Relaxed structures: SrAg2GaS4

Films of SrAg2GaS4 with (100) faces were cut to different thicknesses. Each has the bulk's composition, and bare surfaces. Indices refer to the conventional cell of the ordered crystal (I-42m). The in-plane lattice was held at the bulk's, and all atoms relaxed.

SrAg2GaS4 (I-42m), relaxed in PBEsol:
{"group": "I-42m", "cell": {"a": 6.732, "c": 7.395}, "sites": [["Ag", "4d", 0, 0.5, 0.25], ["Ga", "2b", 0, 0, 0.5], ["S", "8i", 0.1977, 0.1977, 0.3258], ["Sr", "2a", 0, 0, 0]]}

The (100) surface of SrAg2GaS4 (I-42m), 6.7 Å film, relaxed in r2SCAN:
16
Lattice="6.8111 0 0 0 7.5051 0 0 0 19.0286" pbc="T T F"
S 4.655 1.48 6.461
S 2.156 6.025 6.461
Ga 3.406 0 7.614
Ag 6.586 1.393 7.878
Sr 3.406 3.753 7.933
Ag 0.225 6.112 7.878
S 1.939 1.217 8.975
S 4.872 6.288 8.975
S 5.345 2.535 10.054
S 1.466 4.97 10.054
Sr 0 0 11.096
Ag 3.181 2.36 11.15
Ag 3.63 5.145 11.15
Ga 0 3.753 11.415
S 1.25 2.272 12.567
S 5.561 5.233 12.567

The (100) surface of SrAg2GaS4 (I-42m), 6.7 Å film, relaxed in PBEsol:
16
Lattice="6.732 0 0 0 7.3947 0 0 0 19.0286" pbc="T T F"
S 4.621 1.477 6.468
S 2.111 5.918 6.468
Ga 3.366 0 7.613
Ag 6.483 1.382 7.937
Sr 3.366 3.697 7.938
Ag 0.249 6.013 7.937
S 1.905 1.207 8.989
S 4.827 6.188 8.989
S 5.271 2.491 10.04
S 1.461 4.904 10.04
Sr 0 0 11.091
Ag 3.117 2.316 11.092
Ag 3.615 5.079 11.092
Ga 0 3.697 11.416
S 1.255 2.22 12.561
S 5.477 5.174 12.561

The (100) surface of SrAg2GaS4 (I-42m), 10.1 Å film, relaxed in r2SCAN:
24
Lattice="6.8111 0 0 0 7.5051 0 0 0 22.395" pbc="T T F"
S 4.681 1.439 6.47
S 2.13 6.066 6.47
Ga 3.406 0 7.659
Ag 6.655 1.39 7.841
Ag 0.156 6.115 7.841
Sr 3.406 3.753 7.921
S 1.985 1.253 9.022
S 4.826 6.252 9.022
S 5.452 2.487 9.892
S 1.359 5.018 9.892
Sr 0 0 11.197
Ag 3.406 2.205 11.197
Ga 0 3.753 11.197
Ag 3.406 5.3 11.197
S 1.359 2.487 12.503
S 5.452 5.018 12.503
S 4.826 1.253 13.373
S 1.985 6.252 13.373
Sr 3.406 3.753 14.474
Ag 0.156 1.39 14.554
Ag 6.655 6.115 14.554
Ga 3.406 0 14.736
S 2.13 1.439 15.925
S 4.681 6.066 15.925

The (100) surface of SrAg2GaS4 (I-42m), 10.1 Å film, relaxed in PBEsol:
24
Lattice="6.732 0 0 0 7.3947 0 0 0 22.395" pbc="T T F"
S 4.648 1.426 6.507
S 2.084 5.968 6.507
Ga 3.366 0 7.7
Ag 6.577 1.377 7.896
Ag 0.155 6.018 7.896
Sr 3.366 3.697 7.953
S 1.955 1.255 9.071
S 4.777 6.14 9.071
S 5.374 2.437 9.892
S 1.358 4.958 9.892
Sr 0 0 11.197
Ag 3.366 2.186 11.197
Ga 0 3.697 11.197
Ag 3.366 5.209 11.197
S 1.358 2.437 12.503
S 5.374 4.958 12.503
S 4.777 1.255 13.324
S 1.955 6.14 13.324
Sr 3.366 3.697 14.442
Ag 0.155 1.377 14.499
Ag 6.577 6.018 14.499
Ga 3.366 0 14.695
S 2.084 1.426 15.888
S 4.648 5.968 15.888

The (100) surface of SrAg2GaS4 (I-42m), 13.5 Å film, relaxed in r2SCAN:
32
Lattice="6.8111 0 0 0 7.5051 0 0 0 25.7614" pbc="T T F"
S 4.679 1.438 6.457
S 2.132 6.067 6.457
Ga 3.406 0 7.642
Ag 6.645 1.395 7.84
Ag 0.166 6.11 7.84
Sr 3.406 3.753 7.893
S 1.981 1.253 9.009
S 4.83 6.252 9.009
S 5.433 2.514 9.902
S 1.378 4.991 9.902
Ag 3.336 2.167 11.147
Ag 3.475 5.338 11.147
Sr 0 0 11.187
Ga 0 3.753 11.232
S 1.312 2.447 12.551
S 5.499 5.058 12.551
S 4.717 1.305 13.21
S 2.094 6.2 13.21
Ga 3.406 0 14.53
Ag 6.742 1.586 14.614
Sr 3.406 3.753 14.575
Ag 0.069 5.919 14.614
S 2.028 1.238 15.86
S 4.783 6.267 15.86
S 5.387 2.5 16.752
S 1.424 5.005 16.752
Sr 0 0 17.868
Ag 3.24 2.358 17.921
Ag 3.572 5.147 17.921
Ga 0 3.753 18.12
S 1.274 2.314 19.305
S 5.537 5.191 19.305

The (100) surface of SrAg2GaS4 (I-42m), 13.5 Å film, relaxed in PBEsol:
32
Lattice="6.732 0 0 0 7.3947 0 0 0 25.7614" pbc="T T F"
S 4.646 1.43 6.517
S 2.086 5.965 6.517
Ga 3.366 0 7.702
Ag 6.559 1.382 7.928
Sr 3.366 3.697 7.949
Ag 0.173 6.012 7.928
S 1.948 1.25 9.076
S 4.784 6.145 9.076
S 5.353 2.473 9.934
S 1.379 4.922 9.934
Sr 0 0 11.211
Ag 3.281 2.156 11.162
Ag 3.451 5.238 11.162
Ga 0 3.697 11.272
S 1.306 2.388 12.589
S 5.426 5.007 12.589
S 4.672 1.309 13.172
S 2.06 6.085 13.172
Ga 3.366 0 14.49
Ag 6.647 1.541 14.6
Sr 3.366 3.697 14.551
Ag 0.085 5.854 14.6
S 1.987 1.225 15.828
S 4.745 6.17 15.828
S 5.314 2.447 16.685
S 1.418 4.947 16.685
Sr 0 0 17.813
Ag 3.193 2.315 17.834
Ag 3.54 5.08 17.834
Ga 0 3.697 18.06
S 1.28 2.268 19.245
S 5.452 5.127 19.245

The (100) surface of SrAg2GaS4 (I-42m), 16.8 Å film, relaxed in r2SCAN:
40
Lattice="6.8111 0 0 0 7.5051 0 0 0 29.1278" pbc="T T F"
S 4.676 1.446 6.432
S 2.135 6.059 6.432
Ga 3.406 0 7.609
Ag 6.641 1.393 7.816
Ag 0.17 6.113 7.816
Sr 3.406 3.753 7.886
S 1.98 1.247 8.983
S 4.831 6.259 8.983
S 5.436 2.511 9.89
S 1.375 4.994 9.89
Ag 3.346 2.085 11.128
Ag 3.465 5.42 11.128
Sr 0 0 11.151
Ga 0 3.753 11.212
S 1.323 2.441 12.522
S 5.488 5.064 12.522
S 4.731 1.286 13.221
S 2.08 6.22 13.221
Ga 3.406 0 14.564
Ag 0 1.618 14.564
Sr 3.406 3.753 14.564
Ag 0 5.887 14.564
S 2.08 1.286 15.907
S 4.731 6.22 15.907
S 5.488 2.441 16.605
S 1.323 5.064 16.605
Ga 0 3.753 17.916
Sr 0 0 17.977
Ag 3.465 2.085 18
Ag 3.346 5.42 18
S 1.375 2.511 19.238
S 5.436 4.994 19.238
S 4.831 1.247 20.145
S 1.98 6.259 20.145
Sr 3.406 3.753 21.241
Ag 0.17 1.393 21.312
Ag 6.641 6.113 21.312
Ga 3.406 0 21.519
S 2.135 1.446 22.696
S 4.676 6.059 22.696

The (100) surface of SrAg2GaS4 (I-42m), 16.8 Å film, relaxed in PBEsol:
40
Lattice="6.732 0 0 0 7.3947 0 0 0 29.1278" pbc="T T F"
S 4.643 1.435 6.513
S 2.089 5.96 6.513
Ga 3.366 0 7.693
Ag 6.558 1.379 7.921
Ag 0.174 6.015 7.921
Sr 3.366 3.697 7.958
S 1.948 1.247 9.072
S 4.784 6.148 9.072
S 5.358 2.465 9.938
S 1.374 4.93 9.938
Sr 0 0 11.198
Ag 3.299 2.108 11.17
Ag 3.433 5.286 11.17
Ga 0 3.697 11.269
S 1.324 2.39 12.576
S 5.408 5.005 12.576
S 4.689 1.28 13.214
S 2.043 6.114 13.214
Ga 3.366 0 14.564
Ag 0 1.53 14.564
Sr 3.366 3.697 14.564
Ag 0 5.865 14.564
S 2.043 1.28 15.914
S 4.689 6.114 15.914
S 5.408 2.39 16.551
S 1.324 5.005 16.551
Sr 0 0 17.93
Ga 0 3.697 17.858
Ag 3.433 2.108 17.958
Ag 3.299 5.286 17.958
S 1.374 2.465 19.19
S 5.358 4.93 19.19
S 4.784 1.247 20.056
S 1.948 6.148 20.056
Ag 0.174 1.379 21.207
Sr 3.366 3.697 21.17
Ag 6.558 6.015 21.207
Ga 3.366 0 21.435
S 2.089 1.435 22.615
S 4.643 5.96 22.615
